Relaxed structures: Cr2Ir2CoNi

In Cr2Ir2CoNi, every Ir atom was replaced by Zn, Ru or Rh. Each began in the structure of Cr2Ir2CoNi, and the atoms and the lattice relaxed within its symmetry.

Cr2Ir2CoNi (Pm), relaxed in r2SCAN (VASP):
{"group": "Pm", "cell": {"a": 4.454, "b": 4.13, "c": 4.479, "beta": 119.71}, "sites": [["Co", "1a", 0.5025, 0, 0.1551], ["Cr", "1a", 0.8335, 0, 0.8314], ["Cr", "1b", 0.1682, 0.5, 0.1694], ["Ir", "1a", 0.1821, 0, 0.503], ["Ir", "1b", 0.8159, 0.5, 0.4966], ["Ni", "1b", 0.4978, 0.5, 0.8444]]}

Cr2Ir2CoNi (Pm), relaxed in PBEsol (VASP):
{"group": "Pm", "cell": {"a": 4.446, "b": 4.115, "c": 4.456, "beta": 119.77}, "sites": [["Co", "1a", 0.5008, 0, 0.1563], ["Cr", "1a", 0.8318, 0, 0.8313], ["Cr", "1b", 0.1691, 0.5, 0.1689], ["Ir", "1a", 0.1809, 0, 0.5026], ["Ir", "1b", 0.8177, 0.5, 0.4972], ["Ni", "1b", 0.4997, 0.5, 0.8437]]}

Cr2Ir2CoNi (Pm), relaxed in vdW-DF2 (VASP):
{"group": "Pm", "cell": {"a": 4.605, "b": 4.257, "c": 4.624, "beta": 119.81}, "sites": [["Co", "1a", 0.499, 0, 0.1535], ["Cr", "1a", 0.8318, 0, 0.8304], ["Cr", "1b", 0.1695, 0.5, 0.1696], ["Ir", "1a", 0.1825, 0, 0.5009], ["Ir", "1b", 0.8161, 0.5, 0.4988], ["Ni", "1b", 0.5012, 0.5, 0.8469]]}

Cr2Zn2CoNi (Amm2), relaxed in PBEsol (VASP):
{"group": "Amm2", "cell": {"a": 3.692, "b": 3.769, "c": 9.883}, "sites": [["Co", "2b", 0.5, 0, 0.5762], ["Cr", "2a", 0, 0, 0.0686], ["Cr", "2b", 0.5, 0, 0.9378], ["Ni", "2a", 0, 0, 0.4179], ["Zn", "2a", 0, 0, 0.7496], ["Zn", "2b", 0.5, 0, 0.25]]}

Cr2Zn2CoNi (Amm2), relaxed in vdW-DF2 (VASP):
{"group": "Amm2", "cell": {"a": 3.811, "b": 3.901, "c": 10.403}, "sites": [["Co", "2b", 0.5, 0, 0.5747], ["Cr", "2a", 0, 0, 0.0673], ["Cr", "2b", 0.5, 0, 0.9409], ["Ni", "2a", 0, 0, 0.4183], ["Zn", "2a", 0, 0, 0.7486], ["Zn", "2b", 0.5, 0, 0.2502]]}

Cr2Rh2CoNi (Pm), relaxed in PBEsol (VASP):
{"group": "Pm", "cell": {"a": 4.41, "b": 4.063, "c": 4.451, "beta": 119.33}, "sites": [["Co", "1a", 0.4979, 0, 0.1537], ["Cr", "1a", 0.8339, 0, 0.8379], ["Cr", "1b", 0.1675, 0.5, 0.1619], ["Ni", "1b", 0.5024, 0.5, 0.8463], ["Rh", "1a", 0.1829, 0, 0.5057], ["Rh", "1b", 0.8156, 0.5, 0.4946]]}

Cr2Rh2CoNi (Pm), relaxed in vdW-DF2 (VASP):
{"group": "Pm", "cell": {"a": 4.561, "b": 4.197, "c": 4.635, "beta": 119.14}, "sites": [["Co", "1a", 0.4956, 0, 0.1496], ["Cr", "1a", 0.8372, 0, 0.8432], ["Cr", "1b", 0.1647, 0.5, 0.1578], ["Ni", "1b", 0.504, 0.5, 0.8495], ["Rh", "1a", 0.1864, 0, 0.5058], ["Rh", "1b", 0.8121, 0.5, 0.4941]]}
